Relaxed structures: WNbO4

In WNbO4, one Nb atom in 4 was replaced by Al or Sb. All runs used one cell of 24 atoms, in which the atoms and the lattice relaxed.

Al substituting for Nb in WNbO4 (P-6m2), 1 in 4, relaxed in PBE+D3(BJ):
{"group": "P-6m2", "cell": {"a": 5.739, "c": 9.864}, "sites": [["Al", "1b", 0, 0, 0.5], ["Nb", "3k", 0.5057, 0.0115, 0.5], ["O", "2g", 0, 0, 0.1234], ["O", "2h", "1/3", "2/3", 0.3788], ["O", "6n", 0.319, 0.1595, 0.3822], ["O", "6n", 0.5001, 0.0001, 0.1235], ["W", "1c", "1/3", "2/3", 0], ["W", "3j", 0.3332, 0.1666, 0]]}

Sb substituting for Nb in WNbO4 (P-6m2), 1 in 4, relaxed in PBE+D3(BJ):
{"group": "P-6m2", "cell": {"a": 5.789, "c": 9.928}, "sites": [["Nb", "3k", 0.0007, 0.5004, 0.5], ["O", "2g", 0, 0, 0.1221], ["O", "2h", "1/3", "2/3", 0.3778], ["O", "6n", 0.3341, 0.1671, 0.3755], ["O", "6n", 0.5001, 0.0001, 0.1221], ["Sb", "1b", 0, 0, 0.5], ["W", "1c", "1/3", "2/3", 0], ["W", "3j", 0.3334, 0.1667, 0]]}
